Relaxed structures: CaHfN2

In CaHfN2, one N atom in 14 was replaced by C or P. All runs used one cell of 28 atoms, in which the atoms and the lattice relaxed.

CaHfN2 (R-3m), relaxed in r2SCAN+D3(BJ)-ATM (our DFT code):
{"group": "R-3m", "cell": {"a": 3.271, "c": 16.703}, "sites": [["Ca", "3a", 0, 0, 0], ["Hf", "3b", 0, 0, 0.5], ["N", "6c", 0, 0, 0.2378]]}

CaHfN2 (R-3m), relaxed in OFR2 (VASP):
{"group": "R-3m", "cell": {"a": 3.261, "c": 16.659}, "sites": [["Ca", "3a", 0, 0, 0], ["Hf", "3b", 0, 0, 0.5], ["N", "6c", 0, 0, 0.2377]]}

CaHfN2 (R-3m), relaxed in HISS (our DFT code):
{"group": "R-3m", "cell": {"a": 3.271, "c": 16.718}, "sites": [["Ca", "3a", 0, 0, 0], ["Hf", "3b", 0, 0, 0.5], ["N", "6c", 0, 0, 0.2374]]}

CaHfN2 (R-3m), relaxed in WC (SIESTA):
{"group": "R-3m", "cell": {"a": 3.265, "c": 16.68}, "sites": [["Ca", "3a", 0, 0, 0], ["Hf", "3b", 0, 0, 0.5], ["N", "6c", 0, 0, 0.238]]}

C substituting for N in CaHfN2 (R-3m), 1 in 14, relaxed in r2SCAN (our DFT code):
{"group": "R3", "cell": {"a": 8.702, "c": 16.785}, "sites": [["C", "3a", 0, 0, 0.4754], ["Ca", "3a", 0, 0, 0.7141], ["Ca", "9b", 0.0485, 0.8064, 0.3802], ["Ca", "9b", 0.1416, 0.4294, 0.7146], ["Hf", "3a", 0, 0, 0.2147], ["Hf", "9b", 0.0474, 0.8099, 0.8807], ["Hf", "9b", 0.142, 0.4275, 0.2143], ["N", "3a", 0, 0, 0.9523], ["N", "9b", 0.0458, 0.8096, 0.1437], ["N", "9b", 0.048, 0.8094, 0.6189], ["N", "9b", 0.1432, 0.4282, 0.9519], ["N", "9b", 0.1438, 0.4309, 0.477]]}

C substituting for N in CaHfN2 (R-3m), 1 in 14, relaxed in PBEsol (our DFT code):
{"group": "R3", "cell": {"a": 8.646, "c": 16.672}, "sites": [["C", "3a", 0, 0, 0.475], ["Ca", "3a", 0, 0, 0.7141], ["Ca", "9b", 0.0485, 0.8063, 0.3801], ["Ca", "9b", 0.1416, 0.4294, 0.7146], ["Hf", "3a", 0, 0, 0.2147], ["Hf", "9b", 0.0474, 0.8098, 0.8807], ["Hf", "9b", 0.142, 0.4275, 0.2143], ["N", "3a", 0, 0, 0.9527], ["N", "9b", 0.0459, 0.8095, 0.1433], ["N", "9b", 0.048, 0.8094, 0.6193], ["N", "9b", 0.1432, 0.4283, 0.9523], ["N", "9b", 0.1437, 0.4307, 0.4766]]}

C substituting for N in CaHfN2 (R-3m), 1 in 14, relaxed in r2SCAN+D3(BJ)-ATM (our DFT code):
{"group": "R3", "cell": {"a": 8.681, "c": 16.737}, "sites": [["C", "3a", 0, 0, 0.5247], ["Ca", "3a", 0, 0, 0.2859], ["Ca", "9b", 0.0455, 0.2372, 0.9521], ["Ca", "9b", 0.1397, 0.7151, 0.2865], ["Hf", "3a", 0, 0, 0.7853], ["Hf", "9b", 0.0479, 0.2392, 0.4524], ["Hf", "9b", 0.1432, 0.714, 0.786], ["N", "3a", 0, 0, 0.0475], ["N", "9b", 0.0462, 0.2358, 0.1898], ["N", "9b", 0.0483, 0.2384, 0.7146], ["N", "9b", 0.1428, 0.7147, 0.0477], ["N", "9b", 0.1429, 0.7124, 0.5231]]}

C substituting for N in CaHfN2 (R-3m), 1 in 14, relaxed in OFR2 (VASP):
{"group": "R3", "cell": {"a": 8.655, "c": 16.695}, "sites": [["C", "3a", 0, 0, 0.1893], ["Ca", "3a", 0, 0, 0.4284], ["Ca", "9b", 0.0484, 0.8063, 0.0944], ["Ca", "9b", 0.1416, 0.4294, 0.4289], ["Hf", "3a", 0, 0, 0.9289], ["Hf", "9b", 0.0472, 0.8098, 0.595], ["Hf", "9b", 0.1417, 0.4272, 0.9286], ["N", "3a", 0, 0, 0.6667], ["N", "9b", 0.0458, 0.8095, 0.8579], ["N", "9b", 0.0481, 0.8094, 0.3332], ["N", "9b", 0.1431, 0.4283, 0.6663], ["N", "9b", 0.1438, 0.4308, 0.1912]]}

C substituting for N in CaHfN2 (R-3m), 1 in 14, relaxed in HSE06 (VASP):
{"group": "R3", "cell": {"a": 8.675, "c": 16.779}, "sites": [["C", "3a", 0, 0, 0.5244], ["Ca", "3a", 0, 0, 0.286], ["Ca", "9b", 0.0454, 0.2372, 0.952], ["Ca", "9b", 0.1397, 0.715, 0.2864], ["Hf", "3a", 0, 0, 0.7854], ["Hf", "9b", 0.048, 0.2396, 0.4523], ["Hf", "9b", 0.1431, 0.7139, 0.786], ["N", "3a", 0, 0, 0.0482], ["N", "9b", 0.0461, 0.2356, 0.1891], ["N", "9b", 0.0483, 0.2385, 0.7154], ["N", "9b", 0.1429, 0.7147, 0.0484], ["N", "9b", 0.1429, 0.7123, 0.5224]]}

C substituting for N in CaHfN2 (R-3m), 1 in 14, relaxed in WC (SIESTA):
{"group": "R3", "cell": {"a": 8.663, "c": 16.714}, "sites": [["C", "3a", 0, 0, 0.1892], ["Ca", "3a", 0, 0, 0.4284], ["Ca", "9b", 0.0484, 0.8064, 0.0945], ["Ca", "9b", 0.1417, 0.4294, 0.4289], ["Hf", "3a", 0, 0, 0.9289], ["Hf", "9b", 0.0474, 0.8098, 0.595], ["Hf", "9b", 0.1419, 0.4274, 0.9286], ["N", "3a", 0, 0, 0.6669], ["N", "9b", 0.0458, 0.8095, 0.8577], ["N", "9b", 0.048, 0.8093, 0.3335], ["N", "9b", 0.1431, 0.4283, 0.6665], ["N", "9b", 0.1437, 0.4307, 0.1909]]}

P substituting for N in CaHfN2 (R-3m), 1 in 14, relaxed in r2SCAN (our DFT code):
{"group": "R3", "cell": {"a": 8.789, "c": 17.002}, "sites": [["Ca", "3a", 0, 0, 0.2855], ["Ca", "9b", 0.0404, 0.2346, 0.9502], ["Ca", "9b", 0.1255, 0.7158, 0.2904], ["Hf", "3a", 0, 0, 0.7853], ["Hf", "9b", 0.0474, 0.2507, 0.4482], ["Hf", "9b", 0.1425, 0.7112, 0.7861], ["N", "3a", 0, 0, 0.0469], ["N", "9b", 0.0436, 0.2321, 0.1885], ["N", "9b", 0.051, 0.2415, 0.7153], ["N", "9b", 0.144, 0.7097, 0.521], ["N", "9b", 0.1473, 0.719, 0.0487], ["P", "3a", 0, 0, 0.5369]]}

P substituting for N in CaHfN2 (R-3m), 1 in 14, relaxed in PBEsol (our DFT code):
{"group": "R3", "cell": {"a": 8.732, "c": 16.879}, "sites": [["Ca", "3a", 0, 0, 0.7147], ["Ca", "9b", 0.0494, 0.7918, 0.3765], ["Ca", "9b", 0.1391, 0.432, 0.7166], ["Hf", "3a", 0, 0, 0.2151], ["Hf", "9b", 0.0447, 0.8093, 0.8806], ["Hf", "9b", 0.1308, 0.4161, 0.2185], ["N", "3a", 0, 0, 0.9535], ["N", "9b", 0.0432, 0.8104, 0.1452], ["N", "9b", 0.0518, 0.8142, 0.618], ["N", "9b", 0.1432, 0.4252, 0.9517], ["N", "9b", 0.1448, 0.4343, 0.4776], ["P", "3a", 0, 0, 0.4624]]}

P substituting for N in CaHfN2 (R-3m), 1 in 14, relaxed in r2SCAN+D3(BJ)-ATM (our DFT code):
{"group": "R3", "cell": {"a": 8.767, "c": 16.951}, "sites": [["Ca", "3a", 0, 0, 0.4288], ["Ca", "9b", 0.0493, 0.7919, 0.0906], ["Ca", "9b", 0.1391, 0.432, 0.4308], ["Hf", "3a", 0, 0, 0.9291], ["Hf", "9b", 0.0446, 0.8092, 0.5948], ["Hf", "9b", 0.1304, 0.416, 0.9327], ["N", "3a", 0, 0, 0.6676], ["N", "9b", 0.043, 0.8105, 0.8598], ["N", "9b", 0.0523, 0.8141, 0.3323], ["N", "9b", 0.143, 0.4252, 0.6658], ["N", "9b", 0.1448, 0.4345, 0.1923], ["P", "3a", 0, 0, 0.1772]]}

P substituting for N in CaHfN2 (R-3m), 1 in 14, relaxed in OFR2 (VASP):
{"group": "R3", "cell": {"a": 8.741, "c": 16.905}, "sites": [["Ca", "3a", 0, 0, 0.2855], ["Ca", "9b", 0.0406, 0.2348, 0.9502], ["Ca", "9b", 0.1255, 0.716, 0.2903], ["Hf", "3a", 0, 0, 0.7851], ["Hf", "9b", 0.048, 0.2509, 0.4482], ["Hf", "9b", 0.1425, 0.7112, 0.7861], ["N", "3a", 0, 0, 0.0468], ["N", "9b", 0.0437, 0.2323, 0.1887], ["N", "9b", 0.0514, 0.2413, 0.7152], ["N", "9b", 0.1438, 0.7099, 0.5211], ["N", "9b", 0.1474, 0.7188, 0.0489], ["P", "3a", 0, 0, 0.537]]}

P substituting for N in CaHfN2 (R-3m), 1 in 14, relaxed in HISS (our DFT code):
{"group": "R3", "cell": {"a": 8.77, "c": 16.972}, "sites": [["Ca", "3a", 0, 0, 0.2858], ["Ca", "9b", 0.0403, 0.2346, 0.9502], ["Ca", "9b", 0.1255, 0.7157, 0.2905], ["Hf", "3a", 0, 0, 0.7852], ["Hf", "9b", 0.0475, 0.251, 0.4483], ["Hf", "9b", 0.1422, 0.7107, 0.7861], ["N", "3a", 0, 0, 0.0472], ["N", "9b", 0.0436, 0.2322, 0.1882], ["N", "9b", 0.0509, 0.2415, 0.7155], ["N", "9b", 0.1441, 0.7099, 0.5206], ["N", "9b", 0.147, 0.7188, 0.0488], ["P", "3a", 0, 0, 0.537]]}

P substituting for N in CaHfN2 (R-3m), 1 in 14, relaxed in HSE06 (our DFT code):
{"group": "R3", "cell": {"a": 8.789, "c": 17.003}, "sites": [["Ca", "3a", 0, 0, 0.4286], ["Ca", "9b", 0.049, 0.7922, 0.0905], ["Ca", "9b", 0.1391, 0.4321, 0.4308], ["Hf", "3a", 0, 0, 0.929], ["Hf", "9b", 0.0443, 0.809, 0.5948], ["Hf", "9b", 0.1298, 0.4157, 0.9327], ["N", "3a", 0, 0, 0.6673], ["N", "9b", 0.0432, 0.8107, 0.8601], ["N", "9b", 0.0521, 0.8138, 0.3322], ["N", "9b", 0.1428, 0.4251, 0.6655], ["N", "9b", 0.1448, 0.4345, 0.1926], ["P", "3a", 0, 0, 0.1772]]}

P substituting for N in CaHfN2 (R-3m), 1 in 14, relaxed in WC (SIESTA):
{"group": "R3", "cell": {"a": 8.747, "c": 16.916}, "sites": [["Ca", "3a", 0, 0, 0.2854], ["Ca", "9b", 0.0407, 0.2347, 0.9502], ["Ca", "9b", 0.1257, 0.7161, 0.29], ["Hf", "3a", 0, 0, 0.7849], ["Hf", "9b", 0.0479, 0.2504, 0.4482], ["Hf", "9b", 0.1427, 0.7115, 0.7861], ["N", "3a", 0, 0, 0.0466], ["N", "9b", 0.0438, 0.2324, 0.189], ["N", "9b", 0.0514, 0.2413, 0.715], ["N", "9b", 0.1437, 0.7099, 0.5214], ["N", "9b", 0.1475, 0.7186, 0.0487], ["P", "3a", 0, 0, 0.5374]]}
